Monoclinic TiTaMn4 from first principles

The starting structure is that of TiNbFe4 (P-3m1), with Fe replaced by Mn, and Nb replaced by Ta.

Method
VASP relaxed the atoms and the lattice in PBE, with PBE PAW potentials (Ti_pv, Mn_pv, Ta_pv), a 520 eV cutoff, Gaussian smearing of 0.1 eV and 6×4×3 k-points along the computed cell's own vectors. The spins are collinear and spin–orbit coupling is left out, so no moment has an orbital part. An atom's moment is the part within a sphere round it, so the atoms' moments needn't add up to the cell's. In a test, such moments on V to Ni lay typically 0.2 to 0.4 μB from measured ordered moments. In a test, a search of spin orders like the one below ended with antiparallel spins for three in four known antiferromagnets, and with parallel ones for seven in eight ferromagnets.

Computing times, on virtual CPUs of a shared server
Method | k-points | Work | Runs | Total CPU time
PBE (VASP) | 6×4×3 | 1 cell of 24 atoms, relaxed | 9 | 18 h
A total includes any relaxation, mostly from another method's geometry, and further runs for band edges, spin states, other properties or references, whose cells and meshes can differ.

The relaxed crystal lies within 0.1 Å of the higher symmetry P-3m1. In a test of crystals so near a higher symmetry, about one in twenty had stopped over 1 meV per atom short of its minimum. The PBE formation energy is against the pure elements, each relaxed by the same method, and has no fitted corrections. In a test on known compounds, such values lay typically 0.05 eV per atom from measured enthalpies, and over 0.18 in one case of ten. It doesn't show whether the crystal is stable against other compounds.

Results
Net spin moment of the 24-atom cell: PBE gives 0.00 μB
Formation energy: PBE gives −0.237 eV/atom
Volume: PBE gives 12.91 Å³ per atom

In PBE the state given has antiparallel spins that cancel, and no gap or one of under 0.1 eV. Its spins started with sizes of 4 μB on some of the Mn. The cell was doubled to hold this order. The crystal was first relaxed from a start with parallel spins, and two other patterns of signs were then tried at that geometry. The lower lay 1 meV per atom of Mn below the first state, so it was relaxed in its turn and is the one given. The first had parallel spins, with a net moment of 4.45 μB for this cell. So small a difference leaves the true order open. The relaxation kept the symmetry of the atoms and their starting spins. Any distortions of under 0.02 Å were then averaged out. The crystal started in the space group P-3m1 and ended in C2/m. That change may belong to this one state at 0 K, and need not be seen in a sample.

Structure
The crystal is monoclinic (C2/m). Its 24-atom cell in extended XYZ format, in Å:
24
Lattice="-4.784 0 0 0 0.0028 -7.8643 0 -8.2351 0.003" pbc="T T T"
Ti -2.392 -6.866 -0.469
Ti 0 -5.484 -7.391
Ti 0 -2.748 -0.47
Ti -2.392 -1.366 -7.393
Mn 0 0.001 -3.932
Mn 0 0 0
Mn -1.229 -7.526 -5.912
Mn -2.392 -5.542 -5.916
Mn -3.555 -7.526 -5.912
Mn -1.163 -4.824 -1.947
Mn 0 -6.808 -1.944
Mn -3.621 -4.824 -1.947
Mn -2.392 -4.116 -3.931
Mn -2.392 -4.118 0.001
Mn -3.621 -3.409 -5.914
Mn 0 -1.424 -5.918
Mn -1.163 -3.409 -5.914
Mn -3.555 -0.706 -1.949
Mn -2.392 -2.69 -1.945
Mn -1.229 -0.706 -1.949
Ta 0 -5.489 -4.46
Ta -2.392 -6.861 -3.4
Ta -2.392 -1.372 -4.462
Ta 0 -2.743 -3.401

Spin moments in μB, in the same order of atoms:
PBE: −0.04 0.04 0.04 −0.04 1.23 −0.26 0.50 −0.42 0.50 −0.50 0.42 −0.50 −1.23 0.26 −0.50 0.42 −0.50 0.50 −0.42 0.50 0.02 −0.02 −0.02 0.02